Relaxed structures: NbN

In NbN, one Nb atom in 18 was replaced by Si, Rh or La. All runs used one cell of 36 atoms, in which the atoms and the lattice relaxed.

NbN (P63/mmc), relaxed in HSEsol:
{"group": "P6_3/mmc", "cell": {"a": 2.936, "c": 5.509}, "sites": [["N", "2a", 0, 0, 0], ["Nb", "2c", "1/3", "2/3", 0.25]]}

Si substituting for Nb in NbN (P63/mmc), 1 in 18, relaxed in r2SCAN:
36
Lattice="-4.4574 2.567 -5.5952 -4.4574 -2.567 5.5952 0 5.1371 5.5967" pbc="T T T"
N -4.457 2.577 -2.813
Nb -7.419 0.877 -1.413
Nb -4.457 0.872 -1.397
Nb -1.495 0.877 -1.413
Nb -5.942 3.454 -1.425
Nb -2.972 3.454 -1.425
Nb -4.457 6.001 -1.429
N -5.946 0.019 0.002
N -2.968 0.019 0.002
N -4.457 2.577 0.001
N -5.941 5.14 0.007
N -2.973 5.14 0.007
Nb -5.991 1.713 1.392
Nb -2.923 1.713 1.392
Nb -4.457 4.274 1.395
N -5.945 0.011 2.778
N -2.969 0.011 2.778
N -4.457 2.571 2.786
N -5.937 5.14 2.789
N -2.977 5.14 2.789
N -7.363 2.629 2.873
N -1.551 2.629 2.873
Nb -4.457 0.862 4.201
Nb -5.932 3.442 4.215
Nb -2.981 3.442 4.215
N -5.998 0.049 5.501
N -2.916 0.049 5.501
N -4.457 -2.545 5.576
N -4.457 2.556 5.609
Si -4.457 -1.239 6.97
Nb -5.933 1.67 6.993
Nb -2.981 1.67 6.993
Nb -7.401 4.252 6.987
Nb -4.457 4.286 6.987
Nb -1.513 4.252 6.987
N -4.457 2.574 8.383

Si substituting for Nb in NbN (P63/mmc), 1 in 18, relaxed in PBEsol:
36
Lattice="-4.4362 2.5547 -5.5224 -4.4362 -2.5547 5.5224 0 5.1118 5.5235" pbc="T T T"
N -4.436 2.565 -2.765
Nb -7.384 0.864 -1.397
Nb -4.436 0.863 -1.379
Nb -1.487 0.864 -1.397
Nb -5.912 3.428 -1.403
Nb -2.96 3.428 -1.403
Nb -4.436 5.967 -1.407
N -5.92 0.016 0
N -2.952 0.016 0
N -4.436 2.564 0.001
N -5.912 5.113 0.005
N -2.959 5.113 0.005
Nb -5.95 1.703 1.375
Nb -2.922 1.703 1.375
Nb -4.436 4.256 1.377
N -5.916 0.009 2.744
N -2.955 0.009 2.744
N -7.343 2.596 2.821
N -4.436 2.56 2.753
N -1.529 2.596 2.821
N -5.908 5.111 2.754
N -2.963 5.111 2.754
Nb -4.436 0.856 4.142
Nb -5.906 3.419 4.158
Nb -2.966 3.419 4.158
N -5.949 0.027 5.448
N -2.922 0.027 5.448
N -4.436 -2.528 5.498
N -4.436 2.541 5.532
Si -4.436 -1.117 6.861
Nb -5.904 1.669 6.903
Nb -2.967 1.669 6.903
Nb -7.378 4.248 6.898
Nb -1.493 4.248 6.898
Nb -4.436 4.263 6.892
N -4.436 2.558 8.272

Si substituting for Nb in NbN (P63/mmc), 1 in 18, relaxed in HSE06:
36
Lattice="-4.4273 2.5503 -5.5568 -4.4273 -2.5503 5.5568 0 5.1026 5.5578" pbc="T T T"
N -4.427 2.555 -2.786
Nb -7.37 0.868 -1.403
Nb -4.427 0.866 -1.387
Nb -1.484 0.868 -1.403
Nb -5.901 3.429 -1.416
Nb -2.952 3.429 -1.416
Nb -4.427 5.96 -1.419
N -5.906 0.017 0.003
N -2.948 0.017 0.003
N -4.427 2.559 0.002
N -5.9 5.105 0.008
N -2.954 5.105 0.008
Nb -5.949 1.7 1.383
Nb -2.904 1.7 1.383
Nb -4.427 4.247 1.386
N -5.903 0.009 2.759
N -2.951 0.009 2.759
N -4.427 2.554 2.767
N -5.897 5.104 2.769
N -2.957 5.104 2.769
N -7.314 2.608 2.853
N -1.54 2.608 2.853
Nb -4.427 0.856 4.171
Nb -5.894 3.416 4.186
Nb -2.96 3.416 4.186
N -4.427 -2.53 5.532
N -5.954 0.045 5.465
N -2.899 0.045 5.465
N -4.427 2.539 5.569
Si -4.427 -1.196 6.91
Nb -5.894 1.658 6.945
Nb -2.959 1.658 6.945
Nb -7.356 4.232 6.939
Nb -1.498 4.232 6.939
Nb -4.427 4.257 6.938
N -4.427 2.557 8.325

Si substituting for Nb in NbN (P63/mmc), 1 in 18, relaxed in HSEsol:
36
Lattice="-4.4014 2.533 -5.5243 -4.4014 -2.533 5.5243 0 5.0711 5.5267" pbc="T T T"
N -4.401 2.546 -2.763
Nb -7.326 0.857 -1.4
Nb -4.401 0.859 -1.379
Nb -1.476 0.857 -1.4
Nb -5.865 3.401 -1.404
Nb -2.937 3.401 -1.404
Nb -4.401 5.919 -1.403
N -5.873 0.015 0.002
N -2.929 0.015 0.002
N -4.401 2.543 0.004
N -5.866 5.072 0.012
N -2.935 5.072 0.012
Nb -5.91 1.689 1.378
Nb -2.892 1.689 1.378
Nb -4.401 4.222 1.38
N -5.87 0.008 2.743
N -2.932 0.008 2.743
N -4.401 2.539 2.754
N -7.28 2.581 2.835
N -1.522 2.581 2.835
N -5.862 5.07 2.755
N -2.94 5.07 2.755
Nb -4.401 0.85 4.141
Nb -5.861 3.391 4.164
Nb -2.941 3.391 4.164
N -5.897 0.026 5.446
N -2.904 0.026 5.446
N -4.401 -2.497 5.502
N -4.401 2.52 5.537
Si -4.401 -1.121 6.815
Nb -5.856 1.649 6.908
Nb -2.945 1.649 6.908
Nb -7.32 4.218 6.904
Nb -4.401 4.23 6.897
Nb -1.481 4.218 6.904
N -4.401 2.538 8.276

Rh substituting for Nb in NbN (P63/mmc), 1 in 18, relaxed in r2SCAN:
{"group": "R3m", "cell": {"a": 8.935, "c": 16.692}, "sites": [["N", "9b", 0.2115, 0.423, 0.4457], ["N", "9b", 0.2146, 0.4293, 0.2746], ["N", "9b", 0.2208, 0.4416, 0.7755], ["N", "9b", 0.2219, 0.4438, 0.6108], ["N", "9b", 0.2219, 0.4439, 0.9443], ["N", "9b", 0.222, 0.111, 0.444], ["Nb", "3a", 0, 0, 0.0266], ["Nb", "3a", 0, 0, 0.3607], ["Nb", "9b", 0.1096, 0.2191, 0.5313], ["Nb", "9b", 0.1098, 0.2195, 0.1922], ["Nb", "9b", 0.1102, 0.2204, 0.8593], ["Nb", "18c", 0.0006, 0.3372, 0.0267], ["Rh", "3a", 0, 0, 0.7193]]}

Rh substituting for Nb in NbN (P63/mmc), 1 in 18, relaxed in PBEsol:
{"group": "R3m", "cell": {"a": 8.899, "c": 16.483}, "sites": [["N", "9b", 0.2117, 0.4233, 0.7792], ["N", "9b", 0.2153, 0.4306, 0.6082], ["N", "9b", 0.2209, 0.4419, 0.1089], ["N", "9b", 0.2218, 0.1109, 0.7775], ["N", "9b", 0.222, 0.444, 0.2775], ["N", "9b", 0.2221, 0.111, 0.2773], ["Nb", "3a", 0, 0, 0.3599], ["Nb", "3a", 0, 0, 0.694], ["Nb", "9b", 0.1096, 0.2191, 0.8648], ["Nb", "9b", 0.1097, 0.2195, 0.5255], ["Nb", "9b", 0.1102, 0.2203, 0.1925], ["Nb", "18c", 0.0032, 0.3334, 0.6932], ["Rh", "3a", 0, 0, 0.0531]]}

Rh substituting for Nb in NbN (P63/mmc), 1 in 18, relaxed in HSE06:
{"group": "R3m", "cell": {"a": 8.876, "c": 16.586}, "sites": [["N", "9b", 0.2116, 0.4232, 0.4456], ["N", "9b", 0.2142, 0.4285, 0.2745], ["N", "9b", 0.2208, 0.4416, 0.7754], ["N", "9b", 0.2218, 0.4436, 0.6109], ["N", "9b", 0.2219, 0.111, 0.4439], ["N", "9b", 0.2219, 0.4439, 0.9444], ["Nb", "3a", 0, 0, 0.0266], ["Nb", "3a", 0, 0, 0.3607], ["Nb", "9b", 0.1095, 0.2191, 0.5313], ["Nb", "9b", 0.1097, 0.2193, 0.1922], ["Nb", "9b", 0.1102, 0.2204, 0.8594], ["Nb", "18c", 0.0007, 0.3374, 0.0267], ["Rh", "3a", 0, 0, 0.7192]]}

Rh substituting for Nb in NbN (P63/mmc), 1 in 18, relaxed in HSEsol:
{"group": "R3m", "cell": {"a": 8.83, "c": 16.484}, "sites": [["N", "9b", 0.2119, 0.4237, 0.4456], ["N", "9b", 0.2145, 0.429, 0.2746], ["N", "9b", 0.2208, 0.4417, 0.7754], ["N", "9b", 0.2219, 0.1109, 0.444], ["N", "9b", 0.2219, 0.4438, 0.6109], ["N", "9b", 0.2219, 0.4438, 0.9443], ["Nb", "3a", 0, 0, 0.0266], ["Nb", "3a", 0, 0, 0.3607], ["Nb", "9b", 0.1095, 0.2191, 0.5313], ["Nb", "9b", 0.1097, 0.2193, 0.1922], ["Nb", "9b", 0.1102, 0.2204, 0.8594], ["Nb", "18c", 0.0004, 0.3372, 0.0267], ["Rh", "3a", 0, 0, 0.7192]]}

La substituting for Nb in NbN (P63/mmc), 1 in 18, relaxed in r2SCAN:
{"group": "R3m", "cell": {"a": 9.027, "c": 16.81}, "sites": [["La", "3a", 0, 0, 0.0284], ["N", "9b", 0.2125, 0.425, 0.6062], ["N", "9b", 0.2141, 0.4281, 0.7841], ["N", "9b", 0.2197, 0.1098, 0.6101], ["N", "9b", 0.2206, 0.1103, 0.7779], ["N", "9b", 0.2214, 0.1107, 0.2782], ["N", "9b", 0.2222, 0.4443, 0.1101], ["Nb", "3a", 0, 0, 0.3606], ["Nb", "3a", 0, 0, 0.694], ["Nb", "9b", 0.1098, 0.2195, 0.5256], ["Nb", "9b", 0.1101, 0.2202, 0.8627], ["Nb", "9b", 0.1108, 0.5554, 0.8619], ["Nb", "18c", 0.0079, 0.3343, 0.361]]}

La substituting for Nb in NbN (P63/mmc), 1 in 18, relaxed in PBEsol:
{"group": "R3m", "cell": {"a": 8.987, "c": 16.591}, "sites": [["La", "3a", 0, 0, 0.6952], ["N", "9b", 0.2122, 0.4244, 0.2732], ["N", "9b", 0.2138, 0.4277, 0.4506], ["N", "9b", 0.2192, 0.1096, 0.2767], ["N", "9b", 0.2199, 0.11, 0.4447], ["N", "9b", 0.2216, 0.1108, 0.9448], ["N", "9b", 0.2219, 0.4439, 0.7767], ["Nb", "3a", 0, 0, 0.0271], ["Nb", "3a", 0, 0, 0.3606], ["Nb", "9b", 0.1096, 0.2192, 0.192], ["Nb", "9b", 0.11, 0.2199, 0.5297], ["Nb", "9b", 0.1105, 0.5553, 0.5286], ["Nb", "18c", 0.0075, 0.3343, 0.0277]]}

La substituting for Nb in NbN (P63/mmc), 1 in 18, relaxed in HSE06:
{"group": "R3m", "cell": {"a": 8.974, "c": 16.675}, "sites": [["La", "3a", 0, 0, 0.0284], ["N", "9b", 0.2125, 0.425, 0.6062], ["N", "9b", 0.2141, 0.4282, 0.7842], ["N", "9b", 0.2196, 0.1098, 0.6101], ["N", "9b", 0.2204, 0.1102, 0.7778], ["N", "9b", 0.2214, 0.1107, 0.2784], ["N", "9b", 0.2222, 0.4443, 0.11], ["Nb", "3a", 0, 0, 0.3605], ["Nb", "3a", 0, 0, 0.6939], ["Nb", "9b", 0.1098, 0.2196, 0.5255], ["Nb", "9b", 0.11, 0.22, 0.8628], ["Nb", "9b", 0.1108, 0.5554, 0.862], ["Nb", "18c", 0.0079, 0.3345, 0.361]]}

La substituting for Nb in NbN (P63/mmc), 1 in 18, relaxed in HSEsol:
{"group": "R3m", "cell": {"a": 8.928, "c": 16.569}, "sites": [["La", "3a", 0, 0, 0.0285], ["N", "9b", 0.2124, 0.4249, 0.6063], ["N", "9b", 0.214, 0.4281, 0.7841], ["N", "9b", 0.2195, 0.1098, 0.6101], ["N", "9b", 0.2203, 0.1102, 0.7778], ["N", "9b", 0.2214, 0.1107, 0.2783], ["N", "9b", 0.2221, 0.4442, 0.11], ["Nb", "3a", 0, 0, 0.3605], ["Nb", "3a", 0, 0, 0.6939], ["Nb", "9b", 0.1098, 0.2195, 0.5254], ["Nb", "9b", 0.1099, 0.2199, 0.8629], ["Nb", "9b", 0.1108, 0.5554, 0.862], ["Nb", "18c", 0.0076, 0.3345, 0.361]]}
